Relaxed structures: La2Pd3ZnSn4

In La2Pd3ZnSn4, one Sn atom in 12 (site 1 of 3) was replaced by Al, Ge or Sb. All runs used one cell of 30 atoms, in which the atoms and the lattice relaxed.

La2Pd3ZnSn4 (C222), relaxed in SG4 (VASP):
{"group": "C222", "cell": {"a": 6.335, "b": 6.343, "c": 11.009}, "sites": [["La", "4k", 0.25, 0.25, 0.7548], ["Pd", "2a", 0, 0, 0], ["Pd", "4k", 0.25, 0.25, 0.3687], ["Sn", "2c", 0, 0.5, 0.5], ["Sn", "2d", 0, 0, 0.5], ["Sn", "4k", 0.25, 0.25, 0.1334], ["Zn", "2b", 0, 0.5, 0]]}

Al substituting for Sn (site 1 of 3) in La2Pd3ZnSn4 (C222), 1 in 12, relaxed in PBEsol (our DFT code):
{"group": "C222", "cell": {"a": 6.353, "b": 19.053, "c": 10.865}, "sites": [["Al", "2d", 0, 0, 0.5], ["La", "4k", 0.25, 0.25, 0.2487], ["La", "8l", 0.2495, 0.4167, 0.7529], ["Pd", "2b", 0, 0.5, 0], ["Pd", "4g", 0, 0.1667, 0], ["Pd", "4k", 0.25, 0.25, 0.6268], ["Pd", "8l", 0.2396, 0.079, 0.3735], ["Sn", "2c", 0, 0.5, 0.5], ["Sn", "4h", 0, 0.1646, 0.5], ["Sn", "4h", 0, 0.3354, 0.5], ["Sn", "4k", 0.25, 0.25, 0.8654], ["Sn", "8l", 0.2489, 0.0832, 0.1349], ["Zn", "2a", 0, 0, 0], ["Zn", "4g", 0, 0.3334, 0]]}

Al substituting for Sn (site 1 of 3) in La2Pd3ZnSn4 (C222), 1 in 12, relaxed in SG4 (VASP):
{"group": "C222", "cell": {"a": 6.339, "b": 19.018, "c": 10.889}, "sites": [["Al", "2d", 0, 0, 0.5], ["La", "4k", 0.25, 0.25, 0.2493], ["La", "8l", 0.2495, 0.4167, 0.7523], ["Pd", "2b", 0, 0.5, 0], ["Pd", "4g", 0, 0.1667, 0], ["Pd", "4k", 0.25, 0.25, 0.627], ["Pd", "8l", 0.24, 0.0791, 0.3732], ["Sn", "2c", 0, 0.5, 0.5], ["Sn", "4h", 0, 0.1647, 0.5], ["Sn", "4h", 0, 0.3353, 0.5], ["Sn", "4k", 0.25, 0.25, 0.865], ["Sn", "8l", 0.2489, 0.0832, 0.1353], ["Zn", "2a", 0, 0, 0], ["Zn", "4g", 0, 0.3334, 0]]}

Al substituting for Sn (site 1 of 3) in La2Pd3ZnSn4 (C222), 1 in 12, relaxed in r2SCAN (our DFT code):
{"group": "C222", "cell": {"a": 6.406, "b": 19.201, "c": 10.982}, "sites": [["Al", "2d", 0, 0, 0.5], ["La", "4k", 0.25, 0.25, 0.2495], ["La", "8l", 0.2498, 0.4169, 0.7534], ["Pd", "2b", 0, 0.5, 0], ["Pd", "4g", 0, 0.1673, 0], ["Pd", "4k", 0.25, 0.25, 0.6256], ["Pd", "8l", 0.2394, 0.0787, 0.3733], ["Sn", "2c", 0, 0.5, 0.5], ["Sn", "4h", 0, 0.1641, 0.5], ["Sn", "4h", 0, 0.3356, 0.5], ["Sn", "4k", 0.25, 0.25, 0.8644], ["Sn", "8l", 0.2489, 0.0834, 0.1344], ["Zn", "2a", 0, 0, 0], ["Zn", "4g", 0, 0.3326, 0]]}

Al substituting for Sn (site 1 of 3) in La2Pd3ZnSn4 (C222), 1 in 12, relaxed in HSE06 (our DFT code):
{"group": "C222", "cell": {"a": 6.398, "b": 19.184, "c": 10.974}, "sites": [["Al", "2d", 0, 0, 0.5], ["La", "4k", 0.25, 0.25, 0.2494], ["La", "8l", 0.2489, 0.4164, 0.7522], ["Pd", "2b", 0, 0.5, 0], ["Pd", "4g", 0, 0.1663, 0], ["Pd", "4k", 0.25, 0.25, 0.6258], ["Pd", "8l", 0.2392, 0.079, 0.3753], ["Sn", "2c", 0, 0.5, 0.5], ["Sn", "4h", 0, 0.1649, 0.5], ["Sn", "4h", 0, 0.3352, 0.5], ["Sn", "4k", 0.25, 0.25, 0.8647], ["Sn", "8l", 0.2483, 0.0828, 0.1367], ["Zn", "2a", 0, 0, 0], ["Zn", "4g", 0, 0.3339, 0]]}

Ge substituting for Sn (site 1 of 3) in La2Pd3ZnSn4 (C222), 1 in 12, relaxed in PBEsol (our DFT code):
{"group": "C222", "cell": {"a": 6.37, "b": 19.115, "c": 10.812}, "sites": [["Ge", "2d", 0, 0, 0.5], ["La", "4k", 0.25, 0.25, 0.2408], ["La", "8l", 0.2477, 0.0836, 0.7486], ["Pd", "2b", 0, 0.5, 0], ["Pd", "4g", 0, 0.1619, 0], ["Pd", "4k", 0.25, 0.25, 0.6341], ["Pd", "8l", 0.2378, 0.0803, 0.3781], ["Sn", "2c", 0, 0.5, 0.5], ["Sn", "4h", 0, 0.1688, 0.5], ["Sn", "4h", 0, 0.3336, 0.5], ["Sn", "4k", 0.25, 0.25, 0.8744], ["Sn", "8l", 0.2491, 0.4186, 0.1386], ["Zn", "2a", 0, 0, 0], ["Zn", "4g", 0, 0.339, 0]]}

Ge substituting for Sn (site 1 of 3) in La2Pd3ZnSn4 (C222), 1 in 12, relaxed in SG4 (VASP):
{"group": "C222", "cell": {"a": 6.353, "b": 19.082, "c": 10.834}, "sites": [["Ge", "2d", 0, 0, 0.5], ["La", "4k", 0.25, 0.25, 0.2405], ["La", "8l", 0.2479, 0.0838, 0.7474], ["Pd", "2b", 0, 0.5, 0], ["Pd", "4g", 0, 0.1611, 0], ["Pd", "4k", 0.25, 0.25, 0.6355], ["Pd", "8l", 0.2377, 0.0805, 0.3784], ["Sn", "2c", 0, 0.5, 0.5], ["Sn", "4h", 0, 0.1693, 0.5], ["Sn", "4h", 0, 0.3333, 0.5], ["Sn", "4k", 0.25, 0.25, 0.8754], ["Sn", "8l", 0.2491, 0.4189, 0.1396], ["Zn", "2a", 0, 0, 0], ["Zn", "4g", 0, 0.3399, 0]]}

Ge substituting for Sn (site 1 of 3) in La2Pd3ZnSn4 (C222), 1 in 12, relaxed in r2SCAN (our DFT code):
{"group": "C222", "cell": {"a": 6.424, "b": 19.263, "c": 10.926}, "sites": [["Ge", "2d", 0, 0, 0.5], ["La", "4k", 0.25, 0.25, 0.2408], ["La", "8l", 0.2476, 0.0835, 0.7486], ["Pd", "2b", 0, 0.5, 0], ["Pd", "4g", 0, 0.1624, 0], ["Pd", "4k", 0.25, 0.25, 0.6332], ["Pd", "8l", 0.238, 0.0803, 0.378], ["Sn", "2c", 0, 0.5, 0.5], ["Sn", "4h", 0, 0.1686, 0.5], ["Sn", "4h", 0, 0.3337, 0.5], ["Sn", "4k", 0.25, 0.25, 0.8735], ["Sn", "8l", 0.2492, 0.4184, 0.138], ["Zn", "2a", 0, 0, 0], ["Zn", "4g", 0, 0.3384, 0]]}

Ge substituting for Sn (site 1 of 3) in La2Pd3ZnSn4 (C222), 1 in 12, relaxed in HSE06 (our DFT code):
{"group": "C222", "cell": {"a": 6.404, "b": 19.227, "c": 10.945}, "sites": [["Ge", "2d", 0, 0, 0.5], ["La", "4k", 0.25, 0.25, 0.2414], ["La", "8l", 0.248, 0.0835, 0.7472], ["Pd", "2b", 0, 0.5, 0], ["Pd", "4g", 0, 0.1622, 0], ["Pd", "4k", 0.25, 0.25, 0.633], ["Pd", "8l", 0.238, 0.0804, 0.3792], ["Sn", "2c", 0, 0.5, 0.5], ["Sn", "4h", 0, 0.1688, 0.5], ["Sn", "4h", 0, 0.3334, 0.5], ["Sn", "4k", 0.25, 0.25, 0.8727], ["Sn", "8l", 0.2493, 0.4185, 0.1398], ["Zn", "2a", 0, 0, 0], ["Zn", "4g", 0, 0.3389, 0]]}

Sb substituting for Sn (site 1 of 3) in La2Pd3ZnSn4 (C222), 1 in 12, relaxed in PBEsol (our DFT code):
{"group": "C222", "cell": {"a": 6.393, "b": 19.167, "c": 10.88}, "sites": [["La", "4k", 0.25, 0.25, 0.2405], ["La", "8l", 0.2499, 0.4161, 0.7539], ["Pd", "2b", 0, 0.5, 0], ["Pd", "4g", 0, 0.164, 0], ["Pd", "4k", 0.25, 0.25, 0.6342], ["Pd", "8l", 0.2485, 0.0839, 0.3726], ["Sb", "2d", 0, 0, 0.5], ["Sn", "2c", 0, 0.5, 0.5], ["Sn", "4h", 0, 0.1691, 0.5], ["Sn", "4h", 0, 0.3322, 0.5], ["Sn", "4k", 0.25, 0.25, 0.8726], ["Sn", "8l", 0.2499, 0.4179, 0.1346], ["Zn", "2a", 0, 0, 0], ["Zn", "4g", 0, 0.3367, 0]]}

Sb substituting for Sn (site 1 of 3) in La2Pd3ZnSn4 (C222), 1 in 12, relaxed in SG4 (VASP):
{"group": "C222", "cell": {"a": 6.376, "b": 19.124, "c": 10.906}, "sites": [["La", "4k", 0.25, 0.25, 0.2409], ["La", "8l", 0.2499, 0.4161, 0.7531], ["Pd", "2b", 0, 0.5, 0], ["Pd", "4g", 0, 0.1637, 0], ["Pd", "4k", 0.25, 0.25, 0.6347], ["Pd", "8l", 0.2481, 0.0838, 0.3727], ["Sb", "2d", 0, 0, 0.5], ["Sn", "2c", 0, 0.5, 0.5], ["Sn", "4h", 0, 0.1692, 0.5], ["Sn", "4h", 0, 0.3321, 0.5], ["Sn", "4k", 0.25, 0.25, 0.8726], ["Sn", "8l", 0.2499, 0.418, 0.1353], ["Zn", "2a", 0, 0, 0], ["Zn", "4g", 0, 0.337, 0]]}

Sb substituting for Sn (site 1 of 3) in La2Pd3ZnSn4 (C222), 1 in 12, relaxed in r2SCAN (our DFT code):
{"group": "C222", "cell": {"a": 6.452, "b": 19.342, "c": 10.978}, "sites": [["La", "4k", 0.25, 0.25, 0.2404], ["La", "8l", 0.2497, 0.4161, 0.7541], ["Pd", "2b", 0, 0.5, 0], ["Pd", "4g", 0, 0.1642, 0], ["Pd", "4k", 0.25, 0.25, 0.6336], ["Pd", "8l", 0.249, 0.0841, 0.373], ["Sb", "2d", 0, 0, 0.5], ["Sn", "2c", 0, 0.5, 0.5], ["Sn", "4h", 0, 0.1691, 0.5], ["Sn", "4h", 0, 0.3321, 0.5], ["Sn", "4k", 0.25, 0.25, 0.8724], ["Sn", "8l", 0.2499, 0.0823, 0.1342], ["Zn", "2a", 0, 0, 0], ["Zn", "4g", 0, 0.3366, 0]]}

Sb substituting for Sn (site 1 of 3) in La2Pd3ZnSn4 (C222), 1 in 12, relaxed in HSE06 (our DFT code):
{"group": "C222", "cell": {"a": 6.427, "b": 19.265, "c": 11.02}, "sites": [["La", "4k", 0.25, 0.25, 0.2422], ["La", "8l", 0.2498, 0.4164, 0.7536], ["Pd", "2b", 0, 0.5, 0], ["Pd", "4g", 0, 0.1649, 0], ["Pd", "4k", 0.25, 0.25, 0.6322], ["Pd", "8l", 0.2487, 0.0838, 0.3732], ["Sb", "2d", 0, 0, 0.5], ["Sn", "2c", 0, 0.5, 0.5], ["Sn", "4h", 0, 0.1688, 0.5], ["Sn", "4h", 0, 0.3323, 0.5], ["Sn", "4k", 0.25, 0.25, 0.87], ["Sn", "8l", 0.2499, 0.0826, 0.1352], ["Zn", "2a", 0, 0, 0], ["Zn", "4g", 0, 0.3359, 0]]}
